Tetragonal La4Sc2O from first principles

La4Sc2O was derived from La4In2O (I4/mmm) by replacing In by Sc.

Structure relaxed by r2SCAN in our DFT code. Relaxed separately: the hybrid HSE06 (our DFT code), PBEsol (our DFT code) and the machine-learned potential MACE-MPA-0.

Computing times, on virtual CPUs of a shared AMD EPYC server
Method | k-points | One run
r2SCAN (our DFT code) | 8×8×8 | 85 s on 1 CPU
PBEsol (our DFT code) | 8×8×8 | 42 s on 1 CPU
mBEEF (VASP) | 8×8×8 | not given
r2SCAN+D3(BJ)-ATM (our DFT code) | 8×8×8 | 45 s on 1 CPU
HSE06 (our DFT code) | 7×7×7 | 37 s on 8 CPUs
MACE-MPA-0 | n/a | under 1 s on 1 CPU
One run is the wall time to compute the 7-atom cell from scratch, at fixed geometry with those k-points, plus any analysis of its bands, orbitals and charges, which differs between methods.

A machine-learned potential finds that this structure, once disturbed, distorts and gains at least 183 meV per atom. HSE06 tends to make a metal's bands too wide and its moments too large, so a GGA is often nearer to measurement. The density of states is a broadened average over interpolated bands, and can be 20% or more from the value at the Fermi level itself.

The crystal is tetragonal (I4/mmm). Its primitive cell in extended XYZ format, in Å:
7
Lattice="0 -5.034 0 -5.034 0 0 2.517 -2.517 -8.5519" pbc="T T T"
O 0 0 0
Sc -2.517 -2.517 -2.43
Sc 0 -5.034 -6.122
La 0 -2.517 0
La -2.517 0 0
La -2.517 -2.517 -6.036
La 0 -5.034 -2.516

At 0 K, r2SCAN finds it unstable against strain.

Formation energy (eV/atom): r2SCAN gives −0.620, HSE06 gives −0.554, PBEsol gives −0.585, MACE-MPA-0 gives −0.615
Volume per atom (Å³): r2SCAN gives 30.96, HSE06 gives 31.42, PBEsol gives 29.04, MACE-MPA-0 gives 30.26
Density of states at E_F (states/eV per atom): r2SCAN gives 1.42, HSE06 gives 1.28, PBEsol gives 1.32
Highest phonon at Γ (cm⁻¹): HSE06 gives 338, PBEsol gives 362, MACE-MPA-0 gives 341

It has no band gap in r2SCAN, and the states at the Fermi level are mainly La d and Sc d. It has none in HSE06 either.